Relaxed structures: HfZr2TiSi8

Shear strain was applied to HfZr2TiSi8 between [001] and [010]. The strain is the decrease of the right angle between them, in hundredths of a radian. Indices refer to the conventional cell of the ordered crystal (Cm). Only the atoms relaxed in the strained cells.

HfZr2TiSi8 (Cm), +2.25% shear strain between [001] and [010], relaxed in PBE (VASP):
12
Lattice="-0.9404 -3.6607 -3.5521 -0.8583 3.6405 -3.5521 7.4673 0.084 0" pbc="T T T"
Hf 4.437 0.046 -5.846
Si -0.416 -0.004 -4.6
Si 5.494 -1.758 -4.226
Si 5.528 1.891 -4.232
Si 2.896 0.028 -3.545
Zr 0.794 -1.818 -3.041
Zr 0.836 1.845 -3.041
Ti 5.319 0.053 -2.294
Si 3.311 -1.763 -1.787
Si 3.358 1.844 -1.79
Si 0.467 0.004 -1.082
Si 3.788 0.035 -0.038

HfZr2TiSi8 (Cm), +4.5% shear strain between [001] and [010], relaxed in PBE (VASP):
12
Lattice="-0.9815 -3.6709 -3.5521 -0.8172 3.6304 -3.5521 7.4673 0.168 0" pbc="T T T"
Hf 4.437 0.093 -5.847
Si -0.415 -0.009 -4.601
Si 5.477 -1.69 -4.222
Si 5.545 1.957 -4.235
Si 2.897 0.055 -3.546
Zr 0.773 -1.806 -3.04
Zr 0.856 1.858 -3.039
Ti 5.319 0.107 -2.295
Si 3.286 -1.723 -1.784
Si 3.381 1.885 -1.789
Si 0.468 0.007 -1.083
Si 3.789 0.071 -0.04

HfZr2TiSi8 (Cm), +6.75% shear strain between [001] and [010], relaxed in PBE (VASP):
12
Lattice="-1.0225 -3.681 -3.5521 -0.7761 3.6203 -3.5521 7.4673 0.252 0" pbc="T T T"
Hf 4.438 0.141 -5.849
Si -0.414 -0.014 -4.602
Si 5.46 -1.622 -4.218
Si 5.562 2.023 -4.237
Si 2.898 0.082 -3.549
Zr 0.751 -1.794 -3.038
Zr 0.875 1.869 -3.037
Ti 5.319 0.163 -2.297
Si 3.26 -1.682 -1.78
Si 3.403 1.926 -1.788
Si 0.468 0.01 -1.084
Si 3.79 0.106 -0.043
